Relaxed structures: AgAlTe2

Films of AgAlTe2 with (110) faces were cut to different thicknesses. Each has the bulk's composition, and bare surfaces. The in-plane lattice was held at the bulk's, and all atoms relaxed.

The (110) surface of AgAlTe2 (I-42d), 6.6 Å film, relaxed in LDA:
12
Lattice="7.4469 0.0009 0 -2.277 7.0903 0 0 0 17.5089" pbc="T T F"
Te 1.245 4.423 6.149
Te 6.305 0.936 6.588
Al -0.726 3.391 7.336
Ag 1.718 6.754 7.4
Te 4.77 4.519 8.595
Al 7.413 0.025 8.754
Ag 1.867 4.069 8.754
Te 2.327 1.167 8.914
Ag -0.735 3.39 10.109
Al 1.719 6.745 10.173
Te 6.207 0.802 10.921
Te 1.34 4.553 11.36

The (110) surface of AgAlTe2 (I-42d), 8.8 Å film, relaxed in LDA:
16
Lattice="7.4469 0.0009 0 -2.277 7.0903 0 0 0 19.7025" pbc="T T F"
Te 1.256 4.442 6.023
Te 6.371 0.99 6.581
Ag 1.8 6.755 7.2
Al -0.614 3.435 7.357
Ag 2.069 3.729 8.493
Te 4.872 4.489 8.739
Al 7.388 0.03 8.755
Te 2.399 0.95 8.841
Al 3.665 0.03 10.948
Te 6.123 0.951 10.861
Te 1.148 4.489 10.964
Ag 5.793 3.729 11.209
Al 3.109 3.435 12.346
Ag -1.923 6.755 12.503
Te 2.647 0.99 13.121
Te 4.98 4.442 13.679

The (110) surface of AgAlTe2 (I-42d), 11.0 Å film, relaxed in LDA:
20
Lattice="7.4469 0.0009 0 -2.277 7.0903 0 0 0 21.8961" pbc="T T F"
Te 1.271 4.391 5.975
Te 6.333 0.946 6.695
Al -0.598 3.416 7.333
Ag 1.764 6.653 7.265
Ag 2.149 3.748 8.437
Te 4.914 4.462 8.703
Te 2.38 0.965 8.831
Al 5.125 7.073 8.837
Al 3.612 0.081 10.948
Ag 6.218 3.612 10.948
Te 1.346 4.542 10.919
Te 6.119 0.876 10.977
Te 2.394 0.984 13.066
Al 2.588 3.594 13.059
Te 5.009 4.594 13.193
Ag 7.121 0.354 13.459
Al -0.85 3.071 14.563
Ag 1.96 6.923 14.631
Te 1.344 4.318 15.201
Te 6.24 0.993 15.921

The (110) surface of AgAlTe2 (I-42d), 13.2 Å film, relaxed in LDA:
24
Lattice="7.4469 0.0009 0 -2.277 7.0903 0 0 0 24.0897" pbc="T T F"
Te 1.279 4.445 6.015
Te 6.371 0.946 6.67
Al -0.575 3.405 7.348
Ag 1.786 6.71 7.305
Ag 2.151 3.719 8.449
Te 4.903 4.454 8.653
Al 5.134 7.057 8.817
Te 2.392 0.967 8.914
Ag 6.254 3.552 10.823
Te 1.341 4.573 10.926
Al 3.677 0.104 11.017
Te 6.186 0.844 10.967
Al 2.538 3.649 13.072
Te 5.047 4.389 13.123
Te 2.479 1.028 13.164
Ag 7.393 0.007 13.267
Te 1.253 4.512 15.176
Al 6.273 3.511 15.273
Te 6.041 0.909 15.436
Ag 3.289 0.174 15.641
Al -1.714 6.95 16.742
Ag 2.924 3.165 16.785
Te 5.232 4.491 17.42
Te 2.417 0.9 18.074
